Relaxed structures: Ta2GaB

In Ta2GaB, a fraction x of the Ta atoms was replaced by Nb. Every composition used one cell of 8 atoms with 4 of these sites, and the atoms and the lattice relaxed.

Ta2GaB (Cm), relaxed in r2SCAN (our DFT code):
{"group": "Cm", "cell": {"a": 5.48, "b": 3.162, "c": 7.103, "beta": 104.89}, "sites": [["B", "2a", 0.1075, 0.5, 0.8222], ["Ga", "2a", 0.4394, 0, 0.3187], ["Ta", "2a", 0.0013, 0, 0.0038], ["Ta", "2a", 0.2122, 0, 0.6365]]}

Ta2GaB (Cm), relaxed in PBEsol (our DFT code):
{"group": "Cm", "cell": {"a": 5.45, "b": 3.145, "c": 7.078, "beta": 104.86}, "sites": [["B", "2a", 0.1074, 0.5, 0.822], ["Ga", "2a", 0.4395, 0, 0.3188], ["Ta", "2a", 0.0014, 0, 0.0043], ["Ta", "2a", 0.2121, 0, 0.6361]]}

Ta2GaB (Cm), relaxed in r2SCAN+D3(BJ) (our DFT code):
{"group": "Cm", "cell": {"a": 5.457, "b": 3.149, "c": 7.069, "beta": 104.9}, "sites": [["B", "2a", 0.1074, 0.5, 0.8222], ["Ga", "2a", 0.4395, 0, 0.3187], ["Ta", "2a", 0.0015, 0, 0.0046], ["Ta", "2a", 0.212, 0, 0.6357]]}

Ta2GaB (Cm), relaxed in HISS (our DFT code):
{"group": "Cm", "cell": {"a": 5.455, "b": 3.152, "c": 7.087, "beta": 104.87}, "sites": [["B", "2a", 0.3927, 0, 0.1778], ["Ga", "2a", 0.0601, 0.5, 0.6812], ["Ta", "2a", 0.2874, 0.5, 0.3628], ["Ta", "2a", 0.4994, 0.5, 0.997]]}

Ta2GaB (Cm), relaxed in HSE06 (our DFT code):
{"group": "Cm", "cell": {"a": 5.471, "b": 3.162, "c": 7.117, "beta": 104.85}, "sites": [["B", "2a", 0.3928, 0, 0.1779], ["Ga", "2a", 0.06, 0.5, 0.6812], ["Ta", "2a", 0.2874, 0.5, 0.3626], ["Ta", "2a", 0.4994, 0.5, 0.9971]]}

Ta3NbGa2B2 (Cm), relaxed in PBEsol (our DFT code):
{"group": "Cm", "cell": {"a": 13.816, "b": 3.149, "c": 5.457, "beta": 97.57}, "sites": [["B", "2a", 0.0889, 0.5, 0.1958], ["B", "2a", 0.089, 0, 0.6969], ["Ga", "2a", 0.3407, 0, 0.7787], ["Ga", "2a", 0.3408, 0.5, 0.2815], ["Nb", "2a", 0.4975, 0.5, 0.999], ["Ta", "2a", 0.1817, 0, 0.394], ["Ta", "2a", 0.1821, 0.5, 0.8941], ["Ta", "2a", 0.4982, 0, 0.4995]]}

Ta3NbGa2B2 (Cm), relaxed in HISS (our DFT code):
{"group": "Cm", "cell": {"a": 13.834, "b": 3.155, "c": 5.458, "beta": 97.55}, "sites": [["B", "2a", 0.0886, 0.5, 0.1952], ["B", "2a", 0.0889, 0, 0.697], ["Ga", "2a", 0.3407, 0, 0.7794], ["Ga", "2a", 0.3408, 0.5, 0.282], ["Nb", "2a", 0.4983, 0.5, 0.9988], ["Ta", "2a", 0.1812, 0, 0.3939], ["Ta", "2a", 0.1815, 0.5, 0.894], ["Ta", "2a", 0.4988, 0, 0.4994]]}

TaNbGaB (Cm), relaxed in PBEsol (our DFT code):
{"group": "Cm", "cell": {"a": 13.818, "b": 3.153, "c": 5.464, "beta": 97.59}, "sites": [["B", "2a", 0.4109, 0.5, 0.3033], ["B", "2a", 0.411, 0, 0.804], ["Ga", "2a", 0.1593, 0.5, 0.2206], ["Ga", "2a", 0.1596, 0, 0.7193], ["Nb", "2a", 0.0022, 0.5, 0.5013], ["Nb", "2a", 0.3177, 0, 0.1059], ["Ta", "2a", 0.0022, 0, 0.0004], ["Ta", "2a", 0.3183, 0.5, 0.6058]]}

TaNbGaB (Cm), relaxed in r2SCAN+D3(BJ) (our DFT code):
{"group": "Cm", "cell": {"a": 13.808, "b": 3.159, "c": 5.475, "beta": 97.61}, "sites": [["B", "2a", 0.0889, 0.5, 0.196], ["B", "2a", 0.089, 0, 0.6968], ["Ga", "2a", 0.3403, 0.5, 0.2808], ["Ga", "2a", 0.3408, 0, 0.7793], ["Nb", "2a", 0.1826, 0.5, 0.8942], ["Nb", "2a", 0.4976, 0, 0.4986], ["Ta", "2a", 0.1819, 0, 0.3943], ["Ta", "2a", 0.4977, 0.5, 0.9997]]}

TaNbGaB (Cm), relaxed in MS-PBEl (VASP):
{"group": "Cm", "cell": {"a": 13.893, "b": 3.165, "c": 5.489, "beta": 97.58}, "sites": [["B", "2a", 0.4106, 0.5, 0.3025], ["B", "2a", 0.4112, 0, 0.8044], ["Ga", "2a", 0.1596, 0, 0.7151], ["Ga", "2a", 0.1597, 0.5, 0.2257], ["Nb", "2a", 0.0015, 0.5, 0.5007], ["Nb", "2a", 0.3175, 0, 0.1052], ["Ta", "2a", 0.002, 0, 0.0005], ["Ta", "2a", 0.3191, 0.5, 0.6063]]}

TaNbGaB (Cm), relaxed in HISS (our DFT code):
{"group": "Cm", "cell": {"a": 13.839, "b": 3.157, "c": 5.464, "beta": 97.56}, "sites": [["B", "2a", 0.411, 0.5, 0.3035], ["B", "2a", 0.411, 0, 0.8041], ["Ga", "2a", 0.1594, 0.5, 0.2201], ["Ga", "2a", 0.1595, 0, 0.7188], ["Nb", "2a", 0.0014, 0.5, 0.5014], ["Nb", "2a", 0.3184, 0, 0.106], ["Ta", "2a", 0.0016, 0, 0.0005], ["Ta", "2a", 0.3188, 0.5, 0.606]]}

TaNbGaB (Cm), relaxed in HSE06 (our DFT code):
{"group": "Cm", "cell": {"a": 13.895, "b": 3.165, "c": 5.48, "beta": 97.54}, "sites": [["B", "2a", 0.4109, 0.5, 0.3035], ["B", "2a", 0.411, 0, 0.8041], ["Ga", "2a", 0.1594, 0.5, 0.2201], ["Ga", "2a", 0.1595, 0, 0.7189], ["Nb", "2a", 0.0014, 0.5, 0.5013], ["Nb", "2a", 0.3185, 0, 0.1061], ["Ta", "2a", 0.0015, 0, 0.0004], ["Ta", "2a", 0.3189, 0.5, 0.606]]}

TaNb3Ga2B2 (Cm), relaxed in PBEsol (our DFT code):
{"group": "Cm", "cell": {"a": 13.827, "b": 3.158, "c": 5.471, "beta": 97.6}, "sites": [["B", "2a", 0.0889, 0.5, 0.1953], ["B", "2a", 0.0891, 0, 0.6974], ["Ga", "2a", 0.3406, 0.5, 0.2825], ["Ga", "2a", 0.3408, 0, 0.7779], ["Nb", "2a", 0.1825, 0.5, 0.8941], ["Nb", "2a", 0.4975, 0.5, 0.9993], ["Nb", "2a", 0.4981, 0, 0.499], ["Ta", "2a", 0.1815, 0, 0.3941]]}

TaNb3Ga2B2 (Cm), relaxed in HISS (our DFT code):
{"group": "Cm", "cell": {"a": 13.852, "b": 3.16, "c": 5.469, "beta": 97.56}, "sites": [["B", "2a", 0.411, 0.5, 0.3025], ["B", "2a", 0.4114, 0, 0.8052], ["Ga", "2a", 0.1593, 0.5, 0.2214], ["Ga", "2a", 0.1593, 0, 0.7174], ["Nb", "2a", 0.0011, 0.5, 0.5011], ["Nb", "2a", 0.0018, 0, 0.0008], ["Nb", "2a", 0.3182, 0, 0.106], ["Ta", "2a", 0.319, 0.5, 0.606]]}

Nb2GaB (Cm), relaxed in r2SCAN (our DFT code):
{"group": "Cm", "cell": {"a": 5.519, "b": 3.186, "c": 7.132, "beta": 104.93}, "sites": [["B", "2a", 0.1074, 0.5, 0.8221], ["Ga", "2a", 0.4396, 0, 0.3188], ["Nb", "2a", 0.0012, 0, 0.0041], ["Nb", "2a", 0.2122, 0, 0.6362]]}

Nb2GaB (Cm), relaxed in PBEsol (our DFT code):
{"group": "Cm", "cell": {"a": 5.479, "b": 3.163, "c": 7.09, "beta": 104.91}, "sites": [["B", "2a", 0.3927, 0, 0.1782], ["Ga", "2a", 0.0604, 0.5, 0.6811], ["Nb", "2a", 0.288, 0.5, 0.3642], ["Nb", "2a", 0.4986, 0.5, 0.9954]]}

Nb2GaB (Cm), relaxed in HISS (our DFT code):
{"group": "Cm", "cell": {"a": 5.475, "b": 3.163, "c": 7.107, "beta": 104.89}, "sites": [["B", "2a", 0.1071, 0.5, 0.8218], ["Ga", "2a", 0.44, 0, 0.3191], ["Nb", "2a", 0.0007, 0, 0.0031], ["Nb", "2a", 0.2125, 0, 0.6373]]}
